Orthorhombic W3VC4 from first principles

W3VC4 was derived from W3MoC4 (Pmm2; itself made from WC by substitution) by replacing Mo by V.

How was it computed?
We optimised the atoms and lattice with plane-wave r2SCAN in our DFT code, keeping the symmetry. For comparison we relaxed it with PBEsol (our DFT code).

Computing times, on virtual CPUs of a shared AMD EPYC server
Method | k-points | One run
r2SCAN (our DFT code) | 13×7×8 | 95 s on 1 CPU
PBEsol (our DFT code) | 13×7×8 | 54 s on 1 CPU
LAK (VASP) | 13×7×8 | not given
HSE06 (our DFT code) | 11×6×7 | 82 s on 4 CPUs
HISS+SOC (our DFT code) | 11×6×7 | 3.5 min on 16 CPUs
PBEsol+DMFT (w2dynamics) | 14×8×8 | not given
One run is the wall time to compute the 8-atom cell from scratch, at fixed geometry with those k-points, plus any analysis of its bands, orbitals and charges, which differs between methods. DMFT's k-points and times are for primitive cells, which can have fewer atoms, and one run covers its bands and all the iterations of its loop.

The formation energy's elemental references include diamond-cubic C. The resistivity is only the part that phonons cause in a perfect, ordered crystal, by the Boltzmann equation with harmonic phonons and no thermal expansion. In tests, half of 74 compounds measured 1.1 to 2 times r2SCAN's value, or 1.2 to 2.1 times PBEsol's, in part from their defects. A quarter measured more, carbides often several times as much, and a few about a third less than was computed. Spin-orbit coupling is left out, and can matter with W: in tests with Ta, W, Re, Ir and Pt, leaving it out put the resistivity 4 to 36% low. The mean over directions is the inverse of the mean conductivity, and is near a polycrystal's value.

What does the calculation predict?
Property | Method and value
Formation energy (eV/atom) | r2SCAN gives −0.216, PBEsol gives −0.222
Volume per atom (Å³) | r2SCAN gives 10.14, PBEsol gives 10.00
Resistivity from phonons at 300 K (mean over directions), in μΩ cm | r2SCAN gives 26.8, PBEsol gives 22.4
Bulk modulus (GPa) | PBEsol gives 376

It has no band gap in r2SCAN, and the states at the Fermi level are mainly W d, V d and C p. It has none in HSE06 or HISS+SOC either. Dynamical mean-field theory (PBEsol+DMFT in w2dynamics; U = 4.9 eV and J = 0.64 eV on V d) describes the paramagnet at 600 K. Such results depend on U and J. The paramagnet is a Fermi liquid. It has a mass enhancement of 1.1 and no large unscreened d moment.

What is known of its stability?
At 0 K, r2SCAN finds no imaginary vibration in a supercell of 128 atoms.

Where are the atoms?
The crystal is orthorhombic (Pmm2). Its primitive cell in POSCAR format:
W3VC4
1.0
2.8951 0 0
0 5.5906 0
0 0 5.0117
C V W
4 1 3
Direct
0.5 0.2527 0.169
0.5 0.7473 0.169
0 0.2514 0.6647
0 0.7486 0.6647
0.5 0.5 0.5015
0 0 0.9992
0 0.5 0.9981
0.5 0 0.5005